Crystal record: PtAgBr6 (C2/m)

PtAgBr6 was modelled from PdCuBr6 (C2/m) by replacing Cu by Ag, then replacing Pd by Pt.

Method
We optimised the atoms and lattice with plane-wave r2SCAN+D3(BJ) in VASP, keeping the symmetry.

Computing times, on virtual CPUs of a shared Intel Xeon server
Method | k-points | One run
r2SCAN+D3(BJ) (VASP) | 8×8×6 | not given
r2SCAN+D3(BJ) (GPAW) | 8×8×6 | 6 min on 8 CPUs
mBEEF (VASP) | 8×8×6 | not given
r2SCAN+rVV10 (VASP) | 8×8×6 | not given
One run is the wall time to compute the 8-atom cell from scratch, at fixed geometry with those k-points, plus any analysis of its bands, orbitals and charges, which differs between methods.

The formation energy's elemental references include the Br2 molecule. The density of states is a broadened average over interpolated bands, and can be 20% or more from the value at the Fermi level itself.

Structure
data_PtAgBr6
_symmetry_space_group_name_H-M 'C2/m'
_symmetry_Int_Tables_number 12
_cell_length_a 6.568
_cell_length_b 10.778
_cell_length_c 6.742
_cell_angle_alpha 90
_cell_angle_beta 104.01
_cell_angle_gamma 90
loop_
_atom_site_label
_atom_site_fract_x
_atom_site_fract_y
_atom_site_fract_z
Ag1 0 0 0
Br1 0.6593 0 0.2368
Br2 0.1319 0.1606 0.2976
Pt1 0 0 0.5

Properties
Formation energy (eV/atom): r2SCAN+D3(BJ) gives −0.494
Volume per atom (Å³): r2SCAN+D3(BJ) gives 28.94
Density of states at E_F (states/eV per atom): r2SCAN+D3(BJ) gives 0.40

It has no band gap in r2SCAN+D3(BJ), and the states at the Fermi level are mainly Br p and Ag d. Local-orbital optB88-vdW in the program SIESTA disagrees on the formation energy, giving −0.735 eV/atom. The hybrid HSE06+D3(BJ) in the program VASP has no result, as it failed a test of convergence. The hybrid HSE12 in the program VASP has no result, as it failed a test of convergence.